Crystal record: YS2 (C2/m)

The starting structure is a calculated one from the Open Quantum Materials Database.

Method
Structure relaxed by HSE06 in our DFT code. Also run on that structure: r2SCAN+SOC (our DFT code) and the hybrid HISS+SOC (our DFT code). Relaxed separately: r2SCAN (our DFT code).

Computing times, on virtual CPUs of a shared AMD EPYC server
Method | k-points | One run
HSE06 (our DFT code) | 7×7×4 | 90 s on 2 CPUs
r2SCAN (our DFT code) | 7×7×4 | 48 s on 1 CPU
r2SCAN+SOC (our DFT code) | 7×7×4 | 71 s on 1 CPU
MS0 (VASP) | 7×7×4 | not given
HISS+SOC (our DFT code) | 4×4×2 | 2.9 min on 2 CPUs
One run is the wall time to compute the 6-atom cell from scratch, at fixed geometry with those k-points, plus any analysis of its bands, orbitals and charges, which differs between methods. Semilocal runs correct the energies, forces and stresses of HISS+SOC (our DFT code) for a coarse k-mesh, and a single run's time leaves them out.

The formation energy's elemental references include the S8 molecule. HISS is a doubly range-separated hybrid on PBE, with exact exchange only at middle range.

Structure
Monoclinic, C2/m (No. 12), with a = 8.796 Å, b = 4.295 Å, c = 7.286 Å, β = 95.5°
S 4i (0.137, 0, 0.846), 4i (0.393, 0, 0.546)
Y 4i (0.178, 0, 0.222)

Y has 7 S at 2.73 to 2.88 Å.

Properties
Property | Method and value
Band gap (eV) | HSE06 gives 2.87, r2SCAN gives 2.21, r2SCAN+SOC gives 2.21, HISS+SOC gives 3.37
Formation energy (eV/atom) | HSE06 gives −1.966, r2SCAN gives −2.043
Volume per atom (Å³) | HSE06 gives 22.83, r2SCAN gives 22.98
Harmonic-mean electron mass (m_e) | r2SCAN gives 0.444, r2SCAN+SOC gives 0.442, HISS+SOC gives 0.438
Harmonic-mean hole mass (m_e) | r2SCAN gives 0.95, r2SCAN+SOC gives 1.20, HISS+SOC gives 0.99

In HSE06 the gap is indirect.

Stability
At 0 K, PBEsol in our DFT code finds no imaginary vibration at the zone centre.